Computed properties of YLaSiGeO7 (P1)

YLaSiGeO7 was modelled from YLuSi2O7 (C2; itself made from Lu2Si2O7 by substitution) by replacing Lu by La, then replacing 50% of the Si by Ge in an ordered pattern.

Structure relaxed by PBEsol in a DFT program. Also run on that structure: the hybrid HSE06. Relaxed separately: the machine-learned potential MACE-MPA-0.

Computing times, on virtual CPUs of a shared Intel Xeon (Granite Rapids) server
Method | k-points | One run
PBEsol | 5×5×6 | 2.5 min on 2 CPUs
r2SCAN | 5×5×6 | 1.9 min on 2 CPUs
HSE06 | 3×3×3 | 5.5 min on 2 CPUs
MACE-MPA-0 | n/a | under 1 s on 1 CPU
One run is the wall time to compute the 11-atom cell from scratch, at fixed geometry with those k-points, plus any analysis of its bands, orbitals and charges, which differs between methods.

data_YLaSiGeO7
_symmetry_space_group_name_H-M 'P1'
_symmetry_Int_Tables_number 1
_cell_length_a 4.821
_cell_length_b 5.795
_cell_length_c 5.851
_cell_angle_alpha 104.3
_cell_angle_beta 97.14
_cell_angle_gamma 96.3
loop_
_atom_site_label
_atom_site_fract_x
_atom_site_fract_y
_atom_site_fract_z
O1 0.7773 0.8854 0.6034
O2 0.2185 0.4136 0.1096
O3 0.2247 0.0574 0.378
O4 0.7651 0.6398 0.9384
O5 0.4933 0.0355 0.9428
O6 0.2894 0.6163 0.6246
O7 0.7368 0.3718 0.3836
Ge1 0.4173 0.2159 0.217
Si1 0.5812 0.7825 0.7777
Y1 0.9936 0.6889 0.3136
La1 0.0029 0.2929 0.7113

Property | PBEsol | HSE06 | MACE-MPA-0
Band gap (eV) | 4.33 | 6.13 | n/a
Formation energy (eV/atom) | −2.950 | n/a | −3.066
Volume per atom (Å³) | 14.14 | n/a | 14.63
Bulk modulus (GPa) | 117 | n/a | 111
Harmonic-mean electron mass (m_e) | 0.499 | n/a | n/a
Shear modulus (GPa) | 40 | n/a | 39

In PBEsol the valence edge is mainly O p.

At 0 K, PBEsol finds no imaginary vibration at the zone centre. Its PBEsol energy of mixing from YLaSi2O7 and YLaGe2O7 in the C2 structure is +5 meV/atom.